Relaxed structures: Rb2MoOCl5

Biaxial strain was applied to Rb2MoOCl5 in the (110) plane. Positive strain is tensile. Indices refer to the conventional cell of the ordered crystal (I4mm). The atoms and the rest of the lattice relaxed, so that the only stress is the imposed one.

Rb2MoOCl5 (I4mm), spin-polarized, relaxed in r2SCAN (VASP):
{"group": "I4mm", "cell": {"a": 7.088, "c": 9.785}, "sites": [["Cl", "2a", 0, 0, 0.4896], ["Cl", "8c", 0.239, 0.239, 0.2519], ["Mo", "2a", 0, 0, 0.23], ["O", "2a", 0, 0, 0.0577], ["Rb", "4b", 0, 0.5, 0.0004]]}

Rb2MoOCl5 (I4mm), -1% biaxial strain in the (110) plane, spin-polarized, relaxed in r2SCAN (VASP):
{"group": "Fmm2", "cell": {"a": 9.923, "b": 10.117, "c": 9.688}, "sites": [["Cl", "4a", 0, 0, 0.5086], ["Cl", "8c", 0, 0.2372, 0.7486], ["Cl", "8d", 0.2411, 0, 0.7475], ["Mo", "4a", 0, 0, 0.7701], ["O", "4a", 0, 0, 0.9441], ["Rb", "8b", 0.25, 0.25, 0.4995]]}

Rb2MoOCl5 (I4mm), -1% biaxial strain in the (110) plane, spin-polarized, relaxed in PBEsol (VASP):
{"group": "Fmm2", "cell": {"a": 9.823, "b": 10.016, "c": 9.61}, "sites": [["Cl", "4a", 0, 0, 0.5085], ["Cl", "8c", 0, 0.2376, 0.7481], ["Cl", "8d", 0.2416, 0, 0.747], ["Mo", "4a", 0, 0, 0.7702], ["O", "4a", 0, 0, 0.9462], ["Rb", "8b", 0.25, 0.25, 0.4995]]}

Rb2MoOCl5 (I4mm), +1% biaxial strain in the (110) plane, spin-polarized, relaxed in r2SCAN (VASP):
{"group": "Fmm2", "cell": {"a": 9.928, "b": 10.123, "c": 9.884}, "sites": [["Cl", "4a", 0, 0, 0.4877], ["Cl", "8c", 0, 0.237, 0.2514], ["Cl", "8d", 0.241, 0, 0.2525], ["Mo", "4a", 0, 0, 0.2301], ["O", "4a", 0, 0, 0.0596], ["Rb", "8b", 0.25, 0.25, 0.0003]]}

Rb2MoOCl5 (I4mm), +1% biaxial strain in the (110) plane, spin-polarized, relaxed in PBEsol (VASP):
{"group": "Fmm2", "cell": {"a": 9.83, "b": 10.022, "c": 9.804}, "sites": [["Cl", "4a", 0, 0, 0.4878], ["Cl", "8c", 0, 0.2374, 0.252], ["Cl", "8d", 0.2414, 0, 0.253], ["Mo", "4a", 0, 0, 0.23], ["O", "4a", 0, 0, 0.0575], ["Rb", "8b", 0.25, 0.25, 0.0003]]}

Rb2MoOCl5 (I4mm), +2% biaxial strain in the (110) plane, spin-polarized, relaxed in r2SCAN (VASP):
{"group": "Fmm2", "cell": {"a": 9.83, "b": 10.223, "c": 9.982}, "sites": [["Cl", "4a", 0, 0, 0.4859], ["Cl", "8c", 0, 0.2349, 0.2509], ["Cl", "8d", 0.243, 0, 0.2531], ["Mo", "4a", 0, 0, 0.2303], ["O", "4a", 0, 0, 0.0614], ["Rb", "8b", 0.25, 0.25, 0.0002]]}

Rb2MoOCl5 (I4mm), +2% biaxial strain in the (110) plane, spin-polarized, relaxed in PBEsol (VASP):
{"group": "Fmm2", "cell": {"a": 9.734, "b": 10.121, "c": 9.901}, "sites": [["Cl", "4a", 0, 0, 0.4859], ["Cl", "8c", 0, 0.2353, 0.2515], ["Cl", "8d", 0.2434, 0, 0.2536], ["Mo", "4a", 0, 0, 0.2301], ["O", "4a", 0, 0, 0.0594], ["Rb", "8b", 0.25, 0.25, 0.0001]]}

Rb2MoOCl5 (I4mm), +2% biaxial strain in the (110) plane, other dimensions held, spin-polarized, relaxed in r2SCAN (VASP):
{"group": "Fmm2", "cell": {"a": 10.023, "b": 10.223, "c": 9.982}, "sites": [["Cl", "4a", 0, 0, 0.514], ["Cl", "8c", 0, 0.235, 0.7488], ["Cl", "8d", 0.239, 0, 0.7477], ["Mo", "4a", 0, 0, 0.7694], ["O", "4a", 0, 0, 0.9382], ["Rb", "8b", 0.25, 0.25, 0.4998]]}

Rb2MoOCl5 (I4mm), +2% biaxial strain in the (110) plane, other dimensions held, spin-polarized, relaxed in PBEsol (VASP):
{"group": "Fmm2", "cell": {"a": 9.922, "b": 10.121, "c": 9.901}, "sites": [["Cl", "4a", 0, 0, 0.4859], ["Cl", "8c", 0, 0.2354, 0.2518], ["Cl", "8d", 0.2394, 0, 0.2529], ["Mo", "4a", 0, 0, 0.2305], ["O", "4a", 0, 0, 0.0598], ["Rb", "8b", 0.25, 0.25, 0.0001]]}
